Relaxed structures from a DFT study of Hf on Ge's site in GeSi (F-43m); ordered model, neutral, Hf relaxed off the site

They can include metastable forms, forms that only their symmetry keeps from distorting, and reference structures, such as a clean host or a free molecule. Many lattices were held, and may come from another functional.

A supercell with the defect (31 Ge, 1 Hf and 32 Si atoms), relaxed in r2SCAN:
64
Lattice="0 11.1066 0 -11.1066 0 0 0 0 11.1066" pbc="T T T"
Hf -10.642 10.64 0.467
Si -4.174 1.406 1.388
Si -9.669 1.65 1.439
Si -6.921 4.206 1.393
Si -1.409 4.171 1.388
Si -4.208 6.918 1.392
Si -9.744 6.969 1.365
Si -6.972 9.74 1.365
Si -1.652 9.666 1.44
Ge -2.861 0.03 2.845
Ge -8.345 0.054 2.763
Ge -5.558 2.792 2.778
Ge -0.032 2.859 2.845
Ge -8.346 5.582 2.763
Ge -2.795 5.555 2.778
Ge -5.584 8.343 2.763
Ge -0.058 8.342 2.764
Si -9.744 9.74 4.136
Si -6.927 1.4 4.181
Si -1.394 1.391 4.179
Si -9.716 4.206 4.188
Si -4.161 4.158 4.183
Si -6.949 6.947 4.159
Si -1.403 6.924 4.182
Si -4.209 9.713 4.188
Ge -8.346 8.343 5.524
Ge -5.532 0.01 5.577
Ge -0.005 0.003 5.559
Ge -8.33 2.792 5.551
Ge -2.773 2.77 5.581
Ge -0.013 5.529 5.577
Ge -5.558 5.555 5.551
Ge -2.795 8.328 5.551
Si -9.72 1.406 6.934
Si -6.925 4.158 6.948
Si -9.716 6.918 6.9
Si -4.161 6.923 6.948
Si -6.921 9.713 6.9
Si -1.409 9.718 6.934
Si -4.115 1.364 6.993
Si -1.367 4.112 6.993
Ge -8.263 0.03 8.247
Ge -0.032 8.261 8.247
Ge -5.527 2.77 8.336
Ge -2.773 5.525 8.336
Ge -8.33 5.555 8.313
Ge -5.558 8.328 8.313
Ge -2.689 0.007 8.419
Ge -0.01 2.686 8.419
Si -9.669 9.666 9.457
Si -6.929 1.391 9.714
Si -4.115 4.112 9.742
Si -9.72 4.171 9.7
Si -6.927 6.924 9.706
Si -1.394 6.927 9.714
Si -4.174 9.718 9.7
Si -1.154 1.152 9.954
Ge -5.55 0.003 11.103
Ge -2.689 2.686 11.098
Ge -8.263 2.859 11.076
Ge -5.531 5.529 11.096
Ge -0.006 5.547 11.103
Ge -8.345 8.342 11.051
Ge -2.861 8.261 11.076

A supercell with the defect (107 Ge, 1 Hf and 108 Si atoms), relaxed in r2SCAN:
216
Lattice="0 16.6599 0 -16.6599 0 0 0 0 16.6599" pbc="T T T"
Ge -2.689 2.689 0
Ge -8.325 2.778 -0.002
Ge -16.655 5.55 0.005
Ge -5.524 5.525 0.002
Ge -2.777 8.326 -0.002
Ge -5.549 16.655 0.005
Hf -16.215 16.216 0.444
Si -9.716 1.392 1.388
Si -4.174 1.401 1.393
Si -15.222 1.661 1.439
Si -12.445 4.218 1.393
Si -6.944 4.169 1.392
Si -1.402 4.174 1.393
Si -15.272 6.945 1.389
Si -4.17 6.944 1.392
Si -9.708 6.961 1.392
Si -12.504 9.73 1.383
Si -6.962 9.707 1.392
Si -1.393 9.715 1.388
Si -4.218 12.444 1.393
Si -15.296 12.52 1.365
Si -9.731 12.504 1.383
Si -1.661 15.221 1.439
Si -12.521 15.295 1.365
Si -6.945 15.271 1.389
Ge -8.331 0.002 2.776
Ge -13.906 0.053 2.753
Ge -11.098 2.788 2.775
Ge -5.562 2.784 2.781
Ge -13.879 5.565 2.78
Ge -8.33 5.56 2.778
Ge -2.783 5.563 2.781
Ge -11.112 8.343 2.773
Ge -5.56 8.331 2.778
Ge -0.002 8.332 2.776
Ge -13.897 11.129 2.762
Ge -8.343 11.112 2.773
Ge -2.787 11.099 2.775
Ge -11.129 13.898 2.762
Ge -5.565 13.88 2.78
Ge -0.052 13.907 2.753
Ge -2.87 0.026 2.858
Ge -0.026 2.871 2.858
Si -15.296 15.295 4.14
Si -12.495 1.407 4.165
Si -6.948 1.391 4.17
Si -1.397 1.396 4.178
Si -15.268 4.218 4.216
Si -9.714 4.17 4.172
Si -4.169 4.168 4.168
Si -6.942 6.941 4.172
Si -1.391 6.947 4.17
Si -12.494 6.953 4.166
Si -15.278 9.73 4.156
Si -9.724 9.723 4.165
Si -4.171 9.714 4.172
Si -12.505 12.504 4.156
Si -6.954 12.494 4.166
Si -1.407 12.495 4.165
Si -9.731 15.277 4.156
Si -4.218 15.267 4.216
Ge -13.887 8.343 5.548
Ge -11.113 11.114 5.546
Ge -13.897 13.898 5.531
Ge -8.343 13.887 5.548
Ge -11.108 0.009 5.551
Ge -5.585 0.005 5.585
Ge -0.008 0.008 5.557
Ge -13.885 2.788 5.561
Ge -8.327 2.782 5.56
Ge -2.784 2.784 5.564
Ge -11.107 5.561 5.553
Ge -5.553 5.553 5.561
Ge -0.005 5.586 5.585
Ge -8.332 8.333 5.552
Ge -2.782 8.328 5.56
Ge -5.56 11.107 5.553
Ge -0.008 11.109 5.551
Ge -2.787 13.885 5.561
Si -15.273 1.392 6.945
Si -9.714 1.392 6.947
Si -12.488 4.17 6.946
Si -9.717 6.943 6.944
Si -12.496 9.723 6.937
Si -6.944 9.716 6.944
Si -1.392 9.713 6.947
Si -15.278 12.504 6.93
Si -9.724 12.495 6.937
Si -4.171 12.488 6.946
Si -12.504 15.277 6.93
Si -1.393 15.272 6.945
Si -4.17 1.389 6.951
Si -6.936 4.163 6.953
Si -1.39 4.169 6.951
Si -4.164 6.935 6.953
Si -15.269 6.961 6.953
Si -6.962 15.268 6.953
Ge -13.883 0.002 8.328
Ge -8.321 0.005 8.339
Ge -2.777 0.002 8.334
Ge -11.1 2.782 8.332
Ge -5.546 2.777 8.346
Ge -0.001 2.778 8.334
Ge -2.777 5.547 8.346
Ge -13.881 5.56 8.329
Ge -8.327 5.554 8.332
Ge -11.107 8.333 8.327
Ge -5.554 8.327 8.332
Ge -0.005 8.321 8.339
Ge -13.887 11.112 8.317
Ge -8.332 11.107 8.327
Ge -2.782 11.1 8.332
Ge -11.112 13.887 8.317
Ge -5.56 13.882 8.329
Ge -0.002 13.884 8.328
Si -12.49 1.391 9.713
Si -6.922 1.382 9.738
Si -1.385 1.384 9.726
Si -15.269 4.169 9.716
Si -9.708 4.163 9.724
Si -4.153 4.153 9.741
Si -12.489 6.941 9.719
Si -6.937 6.936 9.724
Si -1.383 6.922 9.738
Si -15.269 9.707 9.699
Si -9.717 9.716 9.717
Si -4.164 9.707 9.724
Si -12.494 12.494 9.707
Si -6.942 12.488 9.719
Si -1.391 12.49 9.713
Si -15.272 15.271 9.715
Si -9.708 15.268 9.699
Si -4.17 15.268 9.716
Ge -11.074 0.005 11.074
Ge -13.879 2.784 11.097
Ge -8.314 2.777 11.113
Ge -2.762 2.763 11.134
Ge -16.657 5.525 11.135
Ge -5.546 5.547 11.113
Ge -11.098 5.553 11.106
Ge -13.881 8.331 11.099
Ge -8.327 8.327 11.105
Ge -2.777 8.314 11.113
Ge -11.107 11.107 11.099
Ge -5.553 11.099 11.106
Ge -0.005 11.075 11.074
Ge -13.879 13.88 11.095
Ge -8.33 13.882 11.099
Ge -2.783 13.879 11.097
Ge -16.655 16.655 11.11
Ge -5.524 16.658 11.135
Si -15.268 12.444 12.442
Si -12.445 15.267 12.442
Si -15.268 1.401 12.486
Si -9.709 1.389 12.491
Si -4.112 1.359 12.548
Si -1.36 4.112 12.548
Si -12.492 4.168 12.492
Si -6.92 4.153 12.507
Si -15.269 6.944 12.491
Si -9.708 6.935 12.497
Si -4.153 6.919 12.507
Si -12.488 9.714 12.49
Si -6.936 9.707 12.497
Si -1.39 9.708 12.491
Si -9.714 12.488 12.49
Si -4.169 12.492 12.492
Si -6.944 15.268 12.491
Si -1.402 15.267 12.486
Ge -13.801 0.026 13.789
Ge -0.026 13.802 13.789
Ge -8.325 0.002 13.882
Ge -11.096 2.784 13.876
Ge -5.525 2.763 13.897
Ge -8.314 5.547 13.883
Ge -2.762 5.526 13.897
Ge -13.879 5.563 13.876
Ge -11.1 8.328 13.878
Ge -5.546 8.314 13.883
Ge -0.001 8.326 13.882
Ge -13.885 11.099 13.872
Ge -8.327 11.1 13.878
Ge -2.784 11.096 13.876
Ge -11.098 13.885 13.872
Ge -5.562 13.879 13.876
Ge -2.689 0 13.971
Ge 0.001 2.689 13.971
Si -15.222 15.221 14.999
Si -12.482 1.396 15.263
Si -6.935 1.384 15.275
Si -4.112 4.112 15.301
Si -15.268 4.174 15.258
Si -9.709 4.169 15.271
Si -12.49 6.947 15.269
Si -6.922 6.922 15.278
Si -1.385 6.934 15.275
Si -15.273 9.715 15.268
Si -9.714 9.713 15.268
Si -4.17 9.708 15.271
Si -12.495 12.495 15.253
Si -6.948 12.49 15.269
Si -1.397 12.482 15.263
Si -9.716 15.272 15.268
Si -4.174 15.267 15.258
Si -1.164 1.163 15.497
Ge -13.801 2.871 16.634
Ge -2.87 13.802 16.634
Ge -13.906 13.907 16.607
Ge -11.103 0.008 16.651
Ge -11.074 5.586 16.654
Ge -13.883 8.332 16.658
Ge -8.321 8.321 16.655
Ge -11.108 11.109 16.651
Ge -5.585 11.075 16.654
Ge -0.008 11.103 16.651
Ge -8.331 13.884 16.658

A supercell with the defect (31 Ge, 1 Hf and 32 Si atoms), relaxed in HSE06 with r2SCAN's correction to the forces for the k-mesh:
64
Lattice="0 11.0927 0 -11.0927 0 0 0 0 11.0927" pbc="T T T"
Hf -10.617 10.619 0.475
Si -4.167 1.404 1.387
Si -9.659 1.653 1.435
Si -6.911 4.202 1.393
Si -1.406 4.166 1.388
Si -4.203 6.91 1.392
Si -9.731 6.962 1.364
Si -6.964 9.729 1.364
Si -1.652 9.654 1.439
Ge -2.855 0.032 2.844
Ge -8.333 0.058 2.759
Ge -5.548 2.791 2.773
Ge -0.031 2.858 2.844
Ge -2.79 5.55 2.774
Ge -8.333 5.578 2.758
Ge -5.576 8.335 2.758
Ge -0.058 8.331 2.762
Si -9.731 9.728 4.131
Si -6.918 1.399 4.176
Si -1.39 1.389 4.177
Si -9.702 4.202 4.183
Si -4.154 4.153 4.179
Si -6.94 6.939 4.155
Si -1.401 6.914 4.179
Si -4.203 9.701 4.183
Ge -8.318 2.791 5.543
Ge -5.548 5.55 5.543
Ge -8.333 8.335 5.515
Ge -2.79 8.32 5.543
Ge -5.522 0.012 5.57
Ge -0.002 0.004 5.553
Ge -2.766 2.767 5.575
Ge -0.011 5.522 5.572
Si -9.706 1.405 6.927
Si -6.916 4.153 6.94
Si -9.702 6.91 6.891
Si -4.154 6.914 6.94
Si -6.911 9.7 6.891
Si -1.406 9.706 6.928
Si -4.107 1.361 6.987
Si -1.363 4.105 6.988
Ge -8.247 0.033 8.236
Ge -0.031 8.25 8.236
Ge -5.516 2.768 8.325
Ge -2.766 5.518 8.326
Ge -8.318 5.55 8.302
Ge -5.548 8.32 8.302
Ge -2.68 0.01 8.412
Ge -0.007 2.682 8.411
Si -9.659 9.658 9.441
Si -6.918 1.389 9.704
Si -4.107 4.106 9.732
Si -9.707 4.166 9.688
Si -6.917 6.916 9.694
Si -1.39 6.916 9.704
Si -4.167 9.706 9.689
Si -1.144 1.145 9.948
Ge -8.332 8.334 11.035
Ge -5.539 0.003 11.09
Ge -2.679 2.681 11.083
Ge -8.247 2.858 11.061
Ge -5.522 5.523 11.081
Ge -0.002 5.54 11.089
Ge -2.855 8.25 11.061

A supercell with the defect (31 Ge, 1 Hf and 32 Si atoms), relaxed in PBEsol with r2SCAN's correction to the forces for the k-mesh:
64
Lattice="0 11.1205 0 -11.1205 0 0 0 0 11.1205" pbc="T T T"
Hf -10.55 10.551 0.569
Si -4.179 1.418 1.384
Si -9.721 1.661 1.401
Si -6.934 4.217 1.398
Si -1.419 4.178 1.384
Si -4.218 6.933 1.398
Si -9.764 6.996 1.358
Si -1.662 9.719 1.401
Si -6.997 9.763 1.358
Ge -2.871 0.042 2.849
Ge -8.366 0.078 2.753
Ge -5.565 2.802 2.781
Ge -0.04 2.872 2.849
Ge -8.362 5.604 2.758
Ge -2.8 5.566 2.781
Ge -5.603 8.363 2.758
Ge -0.077 8.367 2.753
Si -9.764 9.763 4.125
Si -6.932 1.402 4.189
Si -1.397 1.396 4.185
Si -9.724 4.217 4.188
Si -4.165 4.164 4.192
Si -1.404 6.931 4.189
Si -6.961 6.96 4.161
Si -4.218 9.723 4.188
Ge -8.362 8.363 5.516
Ge -5.526 0.014 5.593
Ge -0.005 0.006 5.565
Ge -8.338 2.802 5.554
Ge -2.773 2.775 5.594
Ge -0.013 5.528 5.593
Ge -5.566 5.567 5.553
Ge -2.8 8.34 5.554
Si -9.738 1.418 6.943
Si -9.724 6.933 6.904
Si -6.934 9.723 6.904
Si -1.419 9.737 6.943
Si -4.099 1.36 7.023
Si -1.361 4.097 7.023
Si -6.929 4.164 6.957
Si -4.165 6.928 6.957
Ge -8.27 0.042 8.248
Ge -0.04 8.271 8.248
Ge -5.526 2.775 8.346
Ge -2.773 5.527 8.346
Ge -8.338 5.566 8.319
Ge -5.565 8.34 8.319
Ge -2.65 0.021 8.47
Ge -0.02 2.651 8.47
Si -9.721 9.719 9.46
Si -6.937 1.396 9.725
Si -9.738 4.178 9.703
Si -6.932 6.931 9.718
Si -1.397 6.936 9.725
Si -4.179 9.737 9.703
Si -4.099 4.097 9.76
Si -1.054 1.053 10.068
Ge -8.366 8.367 11.042
Ge -5.555 0.006 11.114
Ge -2.65 2.651 11.099
Ge -8.27 2.872 11.079
Ge -5.526 5.528 11.107
Ge -0.005 5.556 11.114
Ge -2.871 8.271 11.079
